Relaxed structures: MgCd4Zn3O8

One point defect at a time was put into MgCd4Zn3O8: Zn vacancy (site 1 of 3); Zn vacancy (site 2 of 3); Zn-on-Cd antisite (site 2 of 4). The perfect cell has 48 atoms. Its lattice was held, and the atoms relaxed.

MgCd4Zn3O8 (P3m1), relaxed in r2SCAN:
{"group": "P3m1", "cell": {"a": 3.394, "c": 22.375}, "sites": [["Cd", "1b", "1/3", "2/3", 0.1098], ["Cd", "1b", "1/3", "2/3", 0.6359], ["Cd", "1c", "2/3", "1/3", 0.2479], ["Cd", "1c", "2/3", "1/3", 0.4979], ["Mg", "1c", "2/3", "1/3", 0.7634], ["O", "1b", "1/3", "2/3", 0.0111], ["O", "1b", "1/3", "2/3", 0.2877], ["O", "1b", "1/3", "2/3", 0.5383], ["O", "1b", "1/3", "2/3", 0.7874], ["O", "1c", "2/3", "1/3", 0.1503], ["O", "1c", "2/3", "1/3", 0.3992], ["O", "1c", "2/3", "1/3", 0.6764], ["O", "1c", "2/3", "1/3", 0.8989], ["Zn", "1b", "1/3", "2/3", 0.3745], ["Zn", "1b", "1/3", "2/3", 0.8743], ["Zn", "1c", "2/3", "1/3", 0.9864]]}

MgCd4Zn3O8 (P3m1), relaxed in PBEsol:
{"group": "P3m1", "cell": {"a": 3.386, "c": 22.325}, "sites": [["Cd", "1b", "1/3", "2/3", 0.3645], ["Cd", "1b", "1/3", "2/3", 0.8902], ["Cd", "1c", "2/3", "1/3", 0.5024], ["Cd", "1c", "2/3", "1/3", 0.7525], ["Mg", "1c", "2/3", "1/3", 0.2361], ["O", "1b", "1/3", "2/3", 0.2127], ["O", "1b", "1/3", "2/3", 0.4615], ["O", "1b", "1/3", "2/3", 0.7123], ["O", "1b", "1/3", "2/3", 0.9889], ["O", "1c", "2/3", "1/3", 0.1011], ["O", "1c", "2/3", "1/3", 0.3241], ["O", "1c", "2/3", "1/3", 0.6005], ["O", "1c", "2/3", "1/3", 0.8497], ["Zn", "1b", "1/3", "2/3", 0.1253], ["Zn", "1b", "1/3", "2/3", 0.6256], ["Zn", "1c", "2/3", "1/3", 0.0132]]}

A neutral Zn vacancy (site 1 of 3) in MgCd4Zn3O8 (P3m1), 48-atom cell, spin-polarized, relaxed in r2SCAN:
{"group": "P31m", "cell": {"a": 5.878, "c": 22.375}, "sites": [["Cd", "1a", 0, 0, 0.3633], ["Cd", "1a", 0, 0, 0.8918], ["Cd", "2b", "1/3", "2/3", 0.3625], ["Cd", "2b", "1/3", "2/3", 0.8912], ["Cd", "3c", 0, 0.666, 0.5014], ["Cd", "3c", 0, 0.667, 0.7528], ["Mg", "3c", 0, 0.6579, 0.2343], ["O", "1a", 0, 0, 0.2227], ["O", "1a", 0, 0, 0.4605], ["O", "1a", 0, 0, 0.7116], ["O", "1a", 0, 0, 0.9904], ["O", "2b", "1/3", "2/3", 0.2138], ["O", "2b", "1/3", "2/3", 0.4598], ["O", "2b", "1/3", "2/3", 0.7119], ["O", "2b", "1/3", "2/3", 0.9887], ["O", "3c", 0, 0.6192, 0.1011], ["O", "3c", 0, 0.6665, 0.5995], ["O", "3c", 0, 0.6673, 0.3223], ["O", "3c", 0, 0.6677, 0.8498], ["Zn", "1a", 0, 0, 0.6254], ["Zn", "2b", "1/3", "2/3", 0.1255], ["Zn", "2b", "1/3", "2/3", 0.6256], ["Zn", "3c", 0, 0.6695, 0.0163]]}

A neutral Zn vacancy (site 1 of 3) in MgCd4Zn3O8 (P3m1), 48-atom cell, spin-polarized, relaxed in PBEsol:
{"group": "P31m", "cell": {"a": 5.864, "c": 22.325}, "sites": [["Cd", "1a", 0, 0, 0.3517], ["Cd", "1a", 0, 0, 0.8913], ["Cd", "2b", "1/3", "2/3", 0.3689], ["Cd", "2b", "1/3", "2/3", 0.8896], ["Cd", "3c", 0, 0.6658, 0.7521], ["Cd", "3c", 0, 0.6806, 0.5013], ["Mg", "3c", 0, 0.6624, 0.2363], ["O", "1a", 0, 0, 0.2313], ["O", "1a", 0, 0, 0.4525], ["O", "1a", 0, 0, 0.712], ["O", "1a", 0, 0, 0.9895], ["O", "2b", "1/3", "2/3", 0.2138], ["O", "2b", "1/3", "2/3", 0.4652], ["O", "2b", "1/3", "2/3", 0.7109], ["O", "2b", "1/3", "2/3", 0.9867], ["O", "3c", 0, 0.6105, 0.099], ["O", "3c", 0, 0.649, 0.3257], ["O", "3c", 0, 0.6682, 0.5993], ["O", "3c", 0, 0.6686, 0.8486], ["Zn", "1a", 0, 0, 0.6257], ["Zn", "2b", "1/3", "2/3", 0.1264], ["Zn", "2b", "1/3", "2/3", 0.6242], ["Zn", "3c", 0, 0.6677, 0.0147]]}

A neutral Zn vacancy (site 2 of 3) in MgCd4Zn3O8 (P3m1), 48-atom cell, relaxed in r2SCAN:
{"group": "P31m", "cell": {"a": 5.878, "c": 22.375}, "sites": [["Cd", "1a", 0, 0, 0.5017], ["Cd", "1a", 0, 0, 0.7544], ["Cd", "2b", "1/3", "2/3", 0.5005], ["Cd", "2b", "1/3", "2/3", 0.7525], ["Cd", "3c", 0, 0.3264, 0.3621], ["Cd", "3c", 0, 0.3343, 0.8926], ["Mg", "1a", 0, 0, 0.2274], ["Mg", "2b", "1/3", "2/3", 0.2366], ["O", "1a", 0, 0, 0.1209], ["O", "1a", 0, 0, 0.3182], ["O", "1a", 0, 0, 0.5994], ["O", "1a", 0, 0, 0.8515], ["O", "2b", "1/3", "2/3", 0.1037], ["O", "2b", "1/3", "2/3", 0.3249], ["O", "2b", "1/3", "2/3", 0.5989], ["O", "2b", "1/3", "2/3", 0.8485], ["O", "3c", 0, 0.3311, 0.7115], ["O", "3c", 0, 0.3317, 0.4597], ["O", "3c", 0, 0.3431, 0.2146], ["O", "3c", 0, 0.4101, 0.9858], ["Zn", "2b", "1/3", "2/3", 0.0153], ["Zn", "3c", 0, 0.3321, 0.126], ["Zn", "3c", 0, 0.3333, 0.6253]]}

A neutral Zn vacancy (site 2 of 3) in MgCd4Zn3O8 (P3m1), 48-atom cell, relaxed in PBEsol:
{"group": "P31m", "cell": {"a": 5.864, "c": 22.325}, "sites": [["Cd", "1a", 0, 0, 0.502], ["Cd", "1a", 0, 0, 0.7544], ["Cd", "2b", "1/3", "2/3", 0.5008], ["Cd", "2b", "1/3", "2/3", 0.7525], ["Cd", "3c", 0, 0.3262, 0.3627], ["Cd", "3c", 0, 0.3345, 0.8923], ["Mg", "1a", 0, 0, 0.2274], ["Mg", "2b", "1/3", "2/3", 0.2369], ["O", "1a", 0, 0, 0.1206], ["O", "1a", 0, 0, 0.3188], ["O", "1a", 0, 0, 0.5995], ["O", "1a", 0, 0, 0.8513], ["O", "2b", "1/3", "2/3", 0.1031], ["O", "2b", "1/3", "2/3", 0.3256], ["O", "2b", "1/3", "2/3", 0.599], ["O", "2b", "1/3", "2/3", 0.8483], ["O", "3c", 0, 0.3311, 0.7116], ["O", "3c", 0, 0.3317, 0.46], ["O", "3c", 0, 0.343, 0.2147], ["O", "3c", 0, 0.4051, 0.9853], ["Zn", "2b", "1/3", "2/3", 0.0146], ["Zn", "3c", 0, 0.3325, 0.1259], ["Zn", "3c", 0, 0.3333, 0.6252]]}

A neutral Zn-on-Cd antisite (site 2 of 4) in MgCd4Zn3O8 (P3m1), 48-atom cell, relaxed in r2SCAN:
{"group": "P31m", "cell": {"a": 5.878, "c": 22.375}, "sites": [["Cd", "1a", 0, 0, 0.7531], ["Cd", "2b", "1/3", "2/3", 0.501], ["Cd", "2b", "1/3", "2/3", 0.7479], ["Cd", "3c", 0, 0.3292, 0.3679], ["Cd", "3c", 0, 0.3374, 0.889], ["Mg", "1a", 0, 0, 0.2379], ["Mg", "2b", "1/3", "2/3", 0.2397], ["O", "1a", 0, 0, 0.1019], ["O", "1a", 0, 0, 0.325], ["O", "1a", 0, 0, 0.5907], ["O", "1a", 0, 0, 0.8505], ["O", "2b", "1/3", "2/3", 0.1017], ["O", "2b", "1/3", "2/3", 0.3276], ["O", "2b", "1/3", "2/3", 0.5994], ["O", "2b", "1/3", "2/3", 0.8466], ["O", "3c", 0, 0.3073, 0.4664], ["O", "3c", 0, 0.3271, 0.7091], ["O", "3c", 0, 0.3336, 0.9883], ["O", "3c", 0, 0.3345, 0.2145], ["Zn", "1a", 0, 0, 0.0137], ["Zn", "1a", 0, 0, 0.5008], ["Zn", "2b", "1/3", "2/3", 0.0138], ["Zn", "3c", 0, 0.3282, 0.622], ["Zn", "3c", 0, 0.3341, 0.127]]}

A neutral Zn-on-Cd antisite (site 2 of 4) in MgCd4Zn3O8 (P3m1), 48-atom cell, relaxed in PBEsol:
{"group": "P31m", "cell": {"a": 5.864, "c": 22.325}, "sites": [["Cd", "1a", 0, 0, 0.753], ["Cd", "2b", "1/3", "2/3", 0.5011], ["Cd", "2b", "1/3", "2/3", 0.7484], ["Cd", "3c", 0, 0.3292, 0.3683], ["Cd", "3c", 0, 0.337, 0.8889], ["Mg", "1a", 0, 0, 0.2376], ["Mg", "2b", "1/3", "2/3", 0.2395], ["O", "1a", 0, 0, 0.1018], ["O", "1a", 0, 0, 0.3254], ["O", "1a", 0, 0, 0.5908], ["O", "1a", 0, 0, 0.8501], ["O", "2b", "1/3", "2/3", 0.1015], ["O", "2b", "1/3", "2/3", 0.3282], ["O", "2b", "1/3", "2/3", 0.5992], ["O", "2b", "1/3", "2/3", 0.8466], ["O", "3c", 0, 0.3075, 0.4664], ["O", "3c", 0, 0.3278, 0.7093], ["O", "3c", 0, 0.3335, 0.9881], ["O", "3c", 0, 0.3345, 0.2145], ["Zn", "1a", 0, 0, 0.0133], ["Zn", "1a", 0, 0, 0.5011], ["Zn", "2b", "1/3", "2/3", 0.0133], ["Zn", "3c", 0, 0.3285, 0.6221], ["Zn", "3c", 0, 0.3342, 0.1267]]}
